Orthorhombic Ni3Pd3InSn from first principles

This crystal was modelled from Ni3Ag3InSn (Pmm2; itself made from Ag3Sn by substitution) by replacing Ag by Pd.

PBEsol: plane-wave DFT (VASP), gave the structure
rSCAN: meta-GGA DFT (VASP), at the PBEsol geometry

Computing times, on virtual CPUs of a shared Intel Xeon server
Method | k-points | One run
PBEsol (VASP) | 12×5×6 | 2.6 min on 6 CPUs
rSCAN (VASP) | 12×5×6 | 16 min on 4 CPUs
One run is the wall time to compute the 8-atom cell from scratch, at fixed geometry with those k-points, plus any analysis of its bands, orbitals and charges, which differs between methods.

A machine-learned potential finds that this structure, once disturbed, distorts and gains at least 208 meV per atom. The density of states is a broadened average over interpolated bands, and can be 20% or more from the value at the Fermi level itself. The spins were started parallel, and another order may lie lower.

data_Ni3Pd3InSn
_symmetry_space_group_name_H-M 'Pmm2'
_symmetry_Int_Tables_number 25
_cell_length_a 2.856
_cell_length_b 7.532
_cell_length_c 5.711
_cell_angle_alpha 90
_cell_angle_beta 90
_cell_angle_gamma 90
loop_
_atom_site_label
_atom_site_fract_x
_atom_site_fract_y
_atom_site_fract_z
Ni1 0.5 0.5 0.4531
Ni2 0 0.2566 0.3601
Pd1 0 0.5 0.0694
Pd2 0.5 0.2791 0.7854
In1 0.5 0 0.5056
Sn1 0 0 0.0142

In PBEsol it is unstable against its elements.

Property | Method and value
Formation energy (eV/atom) | PBEsol gives 0.108
Spin moment per atom (μB) | PBEsol gives 0.18, rSCAN gives 0.26
Volume per atom (Å³) | PBEsol gives 15.36
Density of states at E_F (states/eV per atom) | PBEsol gives 1.14, rSCAN gives 0.70

It has no band gap in PBEsol, and the states at the Fermi level are mainly Ni d and Pd d. The machine-learned potential SevenNet-l3i5 has no result, as it relaxes the crystal to another structure.